Relaxed structures: ScRh2PtB

In ScRh2PtB, one Pt atom in 6 was replaced by Zn or Ag. All runs used one cell of 30 atoms, in which the atoms and the lattice relaxed.

ScRh2PtB (P2/m), relaxed in r2SCAN:
{"group": "P2/m", "cell": {"a": 4.123, "b": 4.127, "c": 4.127, "beta": 90.02}, "sites": [["B", "1h", 0.5, 0.5, 0.5], ["Pt", "1f", 0, 0.5, 0.5], ["Rh", "1e", 0.5, 0.5, 0], ["Rh", "1g", 0.5, 0, 0.5], ["Sc", "1a", 0, 0, 0]]}

ScRh2PtB (P2/m), relaxed in PBEsol:
{"group": "P2/m", "cell": {"a": 4.105, "b": 4.104, "c": 4.107, "beta": 90.02}, "sites": [["B", "1h", 0.5, 0.5, 0.5], ["Pt", "1e", 0.5, 0.5, 0], ["Rh", "1f", 0, 0.5, 0.5], ["Rh", "1g", 0.5, 0, 0.5], ["Sc", "1a", 0, 0, 0]]}

Zn substituting for Pt in ScRh2PtB (P2/m), 1 in 6, relaxed in r2SCAN:
{"group": "C2/m", "cell": {"a": 11.309, "b": 8.213, "c": 9.528, "beta": 107.55}, "sites": [["B", "4i", 0.0795, 0, 0.8304], ["B", "4i", 0.1182, 0.5, 0.8366], ["B", "4i", 0.2389, 0.5, 0.4845], ["Pt", "2a", 0, 0, 0], ["Pt", "4i", 0.141, 0.5, 0.6351], ["Pt", "4i", 0.1532, 0, 0.6545], ["Rh", "4f", 0.25, 0.25, 0.5], ["Rh", "4i", 0.0863, 0.5, 0.3023], ["Rh", "4i", 0.0921, 0, 0.3319], ["Rh", "4i", 0.2386, 0.5, 0.0373], ["Rh", "8j", 0.0773, 0.2536, 0.8395], ["Sc", "4h", 0, 0.2402, 0.5], ["Sc", "8j", 0.1767, 0.2331, 0.1721], ["Zn", "2b", 0, 0.5, 0]]}

Zn substituting for Pt in ScRh2PtB (P2/m), 1 in 6, relaxed in PBEsol:
{"group": "C2/m", "cell": {"a": 11.269, "b": 8.175, "c": 9.465, "beta": 107.66}, "sites": [["B", "4i", 0.0798, 0, 0.8308], ["B", "4i", 0.1137, 0.5, 0.8363], ["B", "4i", 0.2404, 0.5, 0.4865], ["Pt", "2a", 0, 0, 0], ["Pt", "4i", 0.1409, 0.5, 0.6356], ["Pt", "4i", 0.1541, 0, 0.6553], ["Rh", "4f", 0.25, 0.25, 0.5], ["Rh", "4i", 0.0864, 0.5, 0.304], ["Rh", "4i", 0.0917, 0, 0.3319], ["Rh", "4i", 0.239, 0.5, 0.0359], ["Rh", "8j", 0.0771, 0.253, 0.8389], ["Sc", "4h", 0, 0.2405, 0.5], ["Sc", "8j", 0.1772, 0.2327, 0.1719], ["Zn", "2b", 0, 0.5, 0]]}

Ag substituting for Pt in ScRh2PtB (P2/m), 1 in 6, relaxed in r2SCAN:
{"group": "C2/m", "cell": {"a": 11.677, "b": 8.255, "c": 9.283, "beta": 108.6}, "sites": [["Ag", "2b", 0, 0.5, 0], ["B", "4i", 0.0832, 0, 0.8339], ["B", "4i", 0.084, 0.5, 0.8309], ["B", "4i", 0.2494, 0, 0.5018], ["Pt", "2a", 0, 0, 0], ["Pt", "4i", 0.1685, 0.5, 0.6665], ["Pt", "4i", 0.1693, 0, 0.6697], ["Rh", "4f", 0.25, 0.25, 0.5], ["Rh", "4i", 0.0809, 0.5, 0.3363], ["Rh", "4i", 0.0823, 0, 0.3342], ["Rh", "4i", 0.2498, 0.5, 0.999], ["Rh", "8j", 0.0851, 0.2505, 0.8321], ["Sc", "4h", 0, 0.2486, 0.5], ["Sc", "8j", 0.1692, 0.2449, 0.1699]]}

Ag substituting for Pt in ScRh2PtB (P2/m), 1 in 6, relaxed in PBEsol:
{"group": "C2/m", "cell": {"a": 11.625, "b": 8.211, "c": 9.233, "beta": 108.66}, "sites": [["Ag", "2b", 0, 0.5, 0], ["B", "4i", 0.0832, 0, 0.8338], ["B", "4i", 0.0838, 0.5, 0.8316], ["B", "4i", 0.2496, 0, 0.5014], ["Pt", "2a", 0, 0, 0], ["Pt", "4i", 0.1681, 0.5, 0.6666], ["Pt", "4i", 0.169, 0, 0.6693], ["Rh", "4f", 0.25, 0.25, 0.5], ["Rh", "4i", 0.0811, 0.5, 0.3362], ["Rh", "4i", 0.0826, 0, 0.3339], ["Rh", "4i", 0.2499, 0, 0.0011], ["Rh", "8j", 0.085, 0.2504, 0.832], ["Sc", "4h", 0, 0.2486, 0.5], ["Sc", "8j", 0.169, 0.2453, 0.1697]]}
